Relaxed structures: ZrTi5O8

In ZrTi5O8, every O atom was replaced by N or S. Each began in the structure of ZrTi5O8, and the atoms and the lattice relaxed within its symmetry.

ZrTi5O8 (Cmmm), relaxed in OFR2 (VASP):
{"group": "Cmmm", "cell": {"a": 5.896, "b": 8.256, "c": 5.879}, "sites": [["O", "4i", 0, 0.2655, 0], ["O", "4j", 0, 0.246, 0.5], ["O", "8o", 0.2444, 0.5, 0.2587], ["Ti", "2c", 0, 0.5, 0.5], ["Ti", "8m", 0.25, 0.25, 0.2524], ["Zr", "2a", 0, 0, 0]]}

ZrTi5N8 (Cmmm), unstable to distortion according to a learned potential, relaxed in PBEsol (VASP):
{"group": "Cmmm", "cell": {"a": 5.902, "b": 8.455, "c": 5.911}, "sites": [["N", "4i", 0, 0.2491, 0], ["N", "4j", 0, 0.2606, 0.5], ["N", "8o", 0.2445, 0.5, 0.2593], ["Ti", "2c", 0, 0.5, 0.5], ["Ti", "8m", 0.25, 0.25, 0.254], ["Zr", "2a", 0, 0, 0]]}

ZrTi5N8 (Cmmm), unstable to distortion according to a learned potential, relaxed in OFR2 (VASP):
{"group": "Cmmm", "cell": {"a": 5.921, "b": 8.486, "c": 5.93}, "sites": [["N", "4i", 0, 0.2486, 0], ["N", "4j", 0, 0.2609, 0.5], ["N", "8o", 0.2444, 0.5, 0.2591], ["Ti", "2c", 0, 0.5, 0.5], ["Ti", "8m", 0.25, 0.25, 0.2539], ["Zr", "2a", 0, 0, 0]]}

ZrTi5S8 (Cmmm), relaxed in PBEsol (VASP):
{"group": "Cmmm", "cell": {"a": 6.923, "b": 9.605, "c": 6.94}, "sites": [["S", "4i", 0, 0.271, 0], ["S", "4j", 0, 0.2396, 0.5], ["S", "8o", 0.246, 0.5, 0.2575], ["Ti", "2c", 0, 0.5, 0.5], ["Ti", "8m", 0.25, 0.25, 0.2478], ["Zr", "2a", 0, 0, 0]]}

ZrTi5S8 (Cmmm), relaxed in OFR2 (VASP):
{"group": "Cmmm", "cell": {"a": 6.967, "b": 9.671, "c": 6.98}, "sites": [["S", "4i", 0, 0.2691, 0], ["S", "4j", 0, 0.2414, 0.5], ["S", "8o", 0.2462, 0.5, 0.2572], ["Ti", "2c", 0, 0.5, 0.5], ["Ti", "8m", 0.25, 0.25, 0.2477], ["Zr", "2a", 0, 0, 0]]}

ZrTi5N8 (Cmmm), held on the lattice of ZrTi5O8, relaxed in r2SCAN (VASP):
{"group": "Cmmm", "cell": {"a": 5.922, "b": 8.312, "c": 5.907}, "sites": [["N", "4i", 0, 0.2511, 0], ["N", "4j", 0, 0.2592, 0.5], ["N", "8o", 0.2449, 0.5, 0.2592], ["Ti", "2c", 0, 0.5, 0.5], ["Ti", "8m", 0.25, 0.25, 0.2541], ["Zr", "2a", 0, 0, 0]]}

ZrTi5N8 (Cmmm), held on the lattice of ZrTi5O8, relaxed in PBEsol (VASP):
{"group": "Cmmm", "cell": {"a": 5.882, "b": 8.234, "c": 5.866}, "sites": [["N", "4i", 0, 0.2536, 0], ["N", "4j", 0, 0.2572, 0.5], ["N", "8o", 0.2451, 0.5, 0.2598], ["Ti", "2c", 0, 0.5, 0.5], ["Ti", "8m", 0.25, 0.25, 0.2543], ["Zr", "2a", 0, 0, 0]]}

ZrTi5N8 (Cmmm), held on the lattice of ZrTi5O8, relaxed in OFR2 (VASP):
{"group": "Cmmm", "cell": {"a": 5.896, "b": 8.256, "c": 5.879}, "sites": [["N", "4i", 0, 0.2531, 0], ["N", "4j", 0, 0.2576, 0.5], ["N", "8o", 0.245, 0.5, 0.2596], ["Ti", "2c", 0, 0.5, 0.5], ["Ti", "8m", 0.25, 0.25, 0.2542], ["Zr", "2a", 0, 0, 0]]}
